Relaxed structures: AgSbO3

In AgSbO3, one Sb atom in 8 was replaced by Ge or Sn. All runs used one cell of 40 atoms, in which the atoms and the lattice relaxed.

Ge substituting for Sb in AgSbO3 (Fd-3m), 1 in 8, relaxed in r2SCAN (VASP):
{"group": "P2/m", "cell": {"a": 7.214, "b": 7.252, "c": 10.193, "beta": 90.61}, "sites": [["Ag", "1b", 0, 0.5, 0], ["Ag", "1c", 0, 0, 0.5], ["Ag", "1e", 0.5, 0.5, 0], ["Ag", "1g", 0.5, 0, 0.5], ["Ag", "4o", 0.2563, 0.2537, 0.2356], ["Ge", "1d", 0.5, 0, 0], ["O", "2m", 0.248, 0, 0.6736], ["O", "2m", 0.2564, 0, 0.0704], ["O", "2n", 0.2493, 0.5, 0.4214], ["O", "2n", 0.2554, 0.5, 0.8288], ["O", "4o", 0.0457, 0.2009, 0.8736], ["O", "4o", 0.0528, 0.3007, 0.6253], ["O", "4o", 0.4511, 0.1926, 0.8795], ["O", "4o", 0.4519, 0.3, 0.6265], ["Sb", "1a", 0, 0, 0], ["Sb", "1f", 0, 0.5, 0.5], ["Sb", "1h", 0.5, 0.5, 0.5], ["Sb", "4o", 0.2529, 0.2485, 0.7527]]}

Ge substituting for Sb in AgSbO3 (Fd-3m), 1 in 8, relaxed in PBEsol (VASP):
{"group": "P2/m", "cell": {"a": 7.199, "b": 7.251, "c": 10.208, "beta": 90.68}, "sites": [["Ag", "1b", 0, 0.5, 0], ["Ag", "1c", 0, 0, 0.5], ["Ag", "1e", 0.5, 0.5, 0], ["Ag", "1g", 0.5, 0, 0.5], ["Ag", "4o", 0.2585, 0.2869, 0.2167], ["Ge", "1d", 0.5, 0, 0], ["O", "2m", 0.2473, 0, 0.6708], ["O", "2m", 0.2574, 0, 0.0685], ["O", "2n", 0.249, 0.5, 0.4175], ["O", "2n", 0.2558, 0.5, 0.8317], ["O", "4o", 0.0409, 0.2041, 0.8727], ["O", "4o", 0.0513, 0.2977, 0.6244], ["O", "4o", 0.4545, 0.1948, 0.8791], ["O", "4o", 0.4546, 0.2969, 0.6262], ["Sb", "1a", 0, 0, 0], ["Sb", "1f", 0, 0.5, 0.5], ["Sb", "1h", 0.5, 0.5, 0.5], ["Sb", "4o", 0.2529, 0.2485, 0.7524]]}

Sn substituting for Sb in AgSbO3 (Fd-3m), 1 in 8, relaxed in r2SCAN (VASP):
{"group": "P2/m", "cell": {"a": 7.289, "b": 7.27, "c": 10.297, "beta": 90.03}, "sites": [["Ag", "1b", 0, 0.5, 0], ["Ag", "1c", 0, 0, 0.5], ["Ag", "1e", 0.5, 0.5, 0], ["Ag", "1g", 0.5, 0, 0.5], ["Ag", "4o", 0.2488, 0.2438, 0.2481], ["O", "2m", 0.2469, 0, 0.6769], ["O", "2m", 0.2564, 0, 0.0819], ["O", "2n", 0.2503, 0.5, 0.4228], ["O", "2n", 0.2583, 0.5, 0.8218], ["O", "4o", 0.0455, 0.2118, 0.8726], ["O", "4o", 0.0532, 0.3, 0.6222], ["O", "4o", 0.4439, 0.2006, 0.877], ["O", "4o", 0.4505, 0.2984, 0.6247], ["Sb", "1d", 0.5, 0, 0], ["Sb", "1f", 0, 0.5, 0.5], ["Sb", "1h", 0.5, 0.5, 0.5], ["Sb", "4o", 0.2486, 0.2509, 0.75], ["Sn", "1a", 0, 0, 0]]}

Sn substituting for Sb in AgSbO3 (Fd-3m), 1 in 8, relaxed in PBEsol (VASP):
{"group": "P2/m", "cell": {"a": 7.283, "b": 7.257, "c": 10.316, "beta": 90.17}, "sites": [["Ag", "1a", 0, 0, 0], ["Ag", "1d", 0.5, 0, 0], ["Ag", "1f", 0, 0.5, 0.5], ["Ag", "1h", 0.5, 0.5, 0.5], ["Ag", "4o", 0.2503, 0.2856, 0.2763], ["O", "2m", 0.2454, 0, 0.8244], ["O", "2m", 0.2551, 0, 0.4192], ["O", "2n", 0.2507, 0.5, 0.0818], ["O", "2n", 0.2611, 0.5, 0.6762], ["O", "4o", 0.0429, 0.2162, 0.6263], ["O", "4o", 0.0507, 0.2967, 0.8781], ["O", "4o", 0.449, 0.2036, 0.6244], ["O", "4o", 0.4512, 0.2943, 0.877], ["Sb", "1b", 0, 0.5, 0], ["Sb", "1e", 0.5, 0.5, 0], ["Sb", "1g", 0.5, 0, 0.5], ["Sb", "4o", 0.2484, 0.251, 0.7504], ["Sn", "1c", 0, 0, 0.5]]}
